Relaxed structures: HgS

The crystal structure of HgS was changed from P3221 to R-3m, zinc blende or NiAs type. The composition was held, and the atoms and the lattice relaxed within each structure's symmetry.

HgS (P3221), relaxed in PBE+D3(BJ) (Quantum ESPRESSO):
{"group": "P3_221", "cell": {"a": 4.159, "c": 9.496}, "sites": [["Hg", "3a", 0, 0.287, "1/3"], ["S", "3b", 0, 0.501, "5/6"]]}

HgS (Fm-3m), unstable to distortion according to a learned potential, relaxed in PBE+D3(BJ) (Quantum ESPRESSO):
{"group": "Fm-3m", "cell": {"a": 5.485}, "sites": [["Hg", "4a", 0, 0, 0], ["S", "4b", 0, 0, 0.5]]}

HgS (F-43m), relaxed in PBE+D3(BJ) (Quantum ESPRESSO):
{"group": "F-43m", "cell": {"a": 5.911}, "sites": [["Hg", "4a", 0, 0, 0], ["S", "4c", 0.25, 0.25, 0.25]]}

HgS (P63/mmc), unstable to distortion according to a learned potential, relaxed in PBE+D3(BJ) (Quantum ESPRESSO):
{"group": "P6_3/mmc", "cell": {"a": 3.839, "c": 6.63}, "sites": [["Hg", "2a", 0, 0, 0], ["S", "2c", "1/3", "2/3", 0.25]]}
